Relaxed structures: MgZn3SeTe3

One point defect at a time was put into MgZn3SeTe3: Zn-on-Mg antisite; Te vacancy (next to 4 Zn); Mg interstitial. The perfect cell has 32 atoms. Its lattice was held, and the atoms relaxed.

MgZn3SeTe3 (Pmm2), relaxed in HSE06:
{"group": "Pmm2", "cell": {"a": 4.329, "b": 8.611, "c": 6.113}, "sites": [["Mg", "1d", 0.5, 0.5, 0.0341], ["Se", "1b", 0, 0.5, 0.2666], ["Te", "1a", 0, 0, 0.2425], ["Te", "2h", 0.5, 0.2517, 0.7425], ["Zn", "1c", 0.5, 0, 0.9888], ["Zn", "2g", 0, 0.2568, 0.4915]]}

A neutral Zn-on-Mg antisite in MgZn3SeTe3 (Pmm2), 32-atom cell, relaxed in HSE06:
{"group": "Fmm2", "cell": {"a": 17.221, "b": 17.315, "c": 12.226}, "sites": [["Mg", "4a", 0, 0, 0.1077], ["Mg", "8c", 0, 0.2482, 0.6078], ["Se", "8c", 0, 0.12, 0.4961], ["Se", "8c", 0, 0.1257, 0.9917], ["Te", "8d", 0.1213, 0, 0.7496], ["Te", "8d", 0.1248, 0, 0.2531], ["Te", "16e", 0.1239, 0.2491, 0.2544], ["Te", "16e", 0.2495, 0.125, 0.0028], ["Zn", "4a", 0, 0, 0.613], ["Zn", "8b", 0.25, 0.25, 0.1307], ["Zn", "8d", 0.2492, 0, 0.6294], ["Zn", "16e", 0.1207, 0.1248, 0.8775], ["Zn", "16e", 0.1208, 0.1236, 0.3809]]}

A neutral Zn-on-Mg antisite in MgZn3SeTe3 (Pmm2), 32-atom cell, relaxed in PBEsol:
{"group": "Fmm2", "cell": {"a": 17.025, "b": 17.141, "c": 12.107}, "sites": [["Mg", "4a", 0, 0, 0.1071], ["Mg", "8c", 0, 0.2478, 0.6067], ["Se", "8c", 0, 0.1186, 0.4951], ["Se", "8c", 0, 0.1258, 0.9896], ["Te", "8d", 0.1214, 0, 0.7494], ["Te", "8d", 0.1256, 0, 0.2539], ["Te", "16e", 0.1243, 0.2489, 0.2553], ["Te", "16e", 0.2494, 0.125, 0.0034], ["Zn", "4a", 0, 0, 0.6133], ["Zn", "8b", 0.25, 0.25, 0.1312], ["Zn", "8d", 0.2491, 0, 0.6294], ["Zn", "16e", 0.1212, 0.1235, 0.3814], ["Zn", "16e", 0.1213, 0.1246, 0.8771]]}

A neutral Zn-on-Mg antisite in MgZn3SeTe3 (Pmm2), 32-atom cell, relaxed in r2SCAN:
{"group": "Fmm2", "cell": {"a": 17.149, "b": 17.245, "c": 12.181}, "sites": [["Mg", "4a", 0, 0, 0.1072], ["Mg", "8c", 0, 0.248, 0.607], ["Se", "8c", 0, 0.1194, 0.4956], ["Se", "8c", 0, 0.1258, 0.9907], ["Te", "8d", 0.1214, 0, 0.7494], ["Te", "8d", 0.1252, 0, 0.2534], ["Te", "16e", 0.124, 0.249, 0.2548], ["Te", "16e", 0.2495, 0.125, 0.0032], ["Zn", "4a", 0, 0, 0.613], ["Zn", "8b", 0.25, 0.25, 0.1312], ["Zn", "8d", 0.2491, 0, 0.6295], ["Zn", "16e", 0.121, 0.1248, 0.8773], ["Zn", "16e", 0.121, 0.1235, 0.3812]]}

A neutral Te vacancy (next to 4 Zn) in MgZn3SeTe3 (Pmm2), 32-atom cell, relaxed in HSE06:
{"group": "Fmm2", "cell": {"a": 17.221, "b": 17.315, "c": 12.226}, "sites": [["Mg", "16e", 0.2466, 0.1287, 0.9858], ["Se", "8b", 0.25, 0.25, 0.3643], ["Se", "8d", 0.2494, 0, 0.3735], ["Te", "4a", 0, 0, 0.3796], ["Te", "8c", 0, 0.2366, 0.8885], ["Te", "16e", 0.1229, 0.1238, 0.1305], ["Te", "16e", 0.1251, 0.1282, 0.6274], ["Zn", "8c", 0, 0.0728, 0.0072], ["Zn", "8c", 0, 0.1294, 0.4984], ["Zn", "8d", 0.1292, 0, 0.2561], ["Zn", "8d", 0.158, 0, 0.7251], ["Zn", "16e", 0.1232, 0.2473, 0.2599]]}

A neutral Te vacancy (next to 4 Zn) in MgZn3SeTe3 (Pmm2), 32-atom cell, relaxed in PBEsol:
{"group": "Fmm2", "cell": {"a": 17.025, "b": 17.141, "c": 12.107}, "sites": [["Mg", "16e", 0.2462, 0.1291, 0.9858], ["Se", "8b", 0.25, 0.25, 0.3613], ["Se", "8d", 0.2491, 0, 0.3727], ["Te", "4a", 0, 0, 0.3801], ["Te", "8c", 0, 0.2349, 0.8911], ["Te", "16e", 0.121, 0.1238, 0.1309], ["Te", "16e", 0.1244, 0.1287, 0.6282], ["Zn", "8c", 0, 0.0725, 0.0048], ["Zn", "8c", 0, 0.1295, 0.4986], ["Zn", "8d", 0.1289, 0, 0.2562], ["Zn", "8d", 0.1575, 0, 0.7251], ["Zn", "16e", 0.1221, 0.2473, 0.2603]]}

A neutral Te vacancy (next to 4 Zn) in MgZn3SeTe3 (Pmm2), 32-atom cell, relaxed in r2SCAN:
{"group": "Fmm2", "cell": {"a": 17.149, "b": 17.245, "c": 12.181}, "sites": [["Mg", "16e", 0.2467, 0.1287, 0.9853], ["Se", "8b", 0.25, 0.25, 0.3631], ["Se", "8d", 0.2493, 0, 0.3729], ["Te", "4a", 0, 0, 0.3798], ["Te", "8c", 0, 0.2367, 0.8889], ["Te", "16e", 0.1225, 0.1237, 0.1306], ["Te", "16e", 0.1247, 0.1281, 0.628], ["Zn", "8c", 0, 0.0719, 0.0077], ["Zn", "8c", 0, 0.1293, 0.4986], ["Zn", "8d", 0.129, 0, 0.256], ["Zn", "8d", 0.1578, 0, 0.7253], ["Zn", "16e", 0.1228, 0.2472, 0.2599]]}

A neutral Mg interstitial in MgZn3SeTe3 (Pmm2), 32-atom cell, relaxed in HSE06:
33
Lattice="0 8.6106 6.1131 0 -8.6106 6.1131 8.6573 0 6.1131" pbc="T T T"
Zn 0.024 2.303 3.16
Te 2.066 -2.144 4.591
Te 2.175 2.184 4.635
Zn 6.405 -0.151 5.916
Zn 2.082 -0.011 6.092
Mg 1.999 4.385 6.337
Mg 2.121 -4.273 6.366
Te 4.263 -0.137 7.602
Te 8.607 -0.046 7.65
Zn 6.532 1.899 7.661
Se 4.113 4.539 7.718
Se 0.013 -4.256 7.804
Se 4.261 -4.305 7.795
Zn 4.276 -6.386 9.128
Mg 4.307 2.36 9.081
Zn 4.181 6.514 9.149
Zn 4.273 -2.264 9.202
Zn 8.553 -2.236 9.214
Te 6.433 -6.479 10.623
Te 6.417 6.33 10.594
Te 2.093 -2.117 10.689
Te 2.059 2.206 10.708
Te 6.416 -2.217 10.757
Te 6.509 2.142 10.843
Zn 2.103 0.04 12.176
Zn 6.441 -0.054 12.26
Mg 6.419 4.315 12.526
Mg 6.374 -4.363 12.577
Te 4.239 0.055 13.735
Te 8.613 0.005 13.764
Se 8.56 4.328 13.923
Zn 8.642 -2.184 15.249
Zn 8.592 2.216 15.247

A neutral Mg interstitial in MgZn3SeTe3 (Pmm2), 32-atom cell, relaxed in PBEsol:
33
Lattice="0 8.5125 6.0537 0 -8.5125 6.0537 8.5703 0 6.0537" pbc="T T T"
Te 2.052 -2.116 4.537
Te 2.136 2.144 4.561
Zn 6.358 -0.13 5.89
Zn 2.061 -0.008 6.021
Mg 2.097 -4.22 6.322
Mg 1.98 4.32 6.274
Te 4.215 -0.139 7.516
Te 8.534 -0.061 7.569
Zn 6.461 1.884 7.586
Se 4.22 -4.259 7.747
Se 4.088 4.495 7.651
Zn 4.229 -6.328 9.044
Mg 4.247 2.321 9.005
Zn 4.229 -2.227 9.108
Zn 8.479 -2.208 9.122
Zn 8.569 2.235 9.145
Zn 4.151 6.456 9.065
Te 6.361 -6.408 10.523
Te 6.358 6.285 10.489
Te 6.356 -2.169 10.63
Te 2.076 -2.089 10.576
Te 2.01 2.171 10.614
Te 6.451 2.113 10.735
Zn 6.381 -0.052 12.14
Zn 2.089 0.03 12.06
Mg 6.322 -4.292 12.438
Mg 6.358 4.28 12.412
Te 8.529 0.002 13.621
Te 4.204 0.055 13.592
Se 8.568 -4.208 13.806
Se 8.479 4.27 13.814
Zn 8.555 -2.148 15.107
Zn 8.491 2.174 15.099

A neutral Mg interstitial in MgZn3SeTe3 (Pmm2), 32-atom cell, relaxed in r2SCAN:
33
Lattice="0 8.5746 6.0904 0 -8.5746 6.0904 8.6226 0 6.0904" pbc="T T T"
Te 2.059 -2.129 4.571
Te 2.148 2.172 4.598
Zn 6.38 -0.14 5.899
Zn 2.072 -0.004 6.059
Mg 2.115 -4.255 6.348
Mg 1.988 4.361 6.313
Te 4.243 -0.144 7.566
Te 8.579 -0.057 7.615
Zn 6.514 1.856 7.626
Se 4.094 4.534 7.692
Se 4.244 -4.287 7.78
Se 0.016 -4.227 7.787
Mg 4.309 2.353 9.032
Zn 4.25 -6.364 9.098
Zn 4.166 6.501 9.118
Zn 4.259 -2.251 9.173
Zn 8.517 -2.227 9.186
Zn 8.616 2.287 9.216
Te 6.403 -6.454 10.58
Te 2.086 -2.103 10.647
Te 6.393 6.316 10.552
Te 6.391 -2.213 10.721
Te 2.053 2.196 10.661
Te 6.485 2.129 10.813
Zn 2.1 0.045 12.124
Zn 6.418 -0.06 12.215
Mg 6.395 4.306 12.488
Mg 6.352 -4.364 12.553
Te 8.581 0.007 13.709
Te 4.224 0.059 13.68
Se 8.527 4.308 13.885
Zn 8.609 -2.163 15.197
Zn 8.556 2.201 15.193
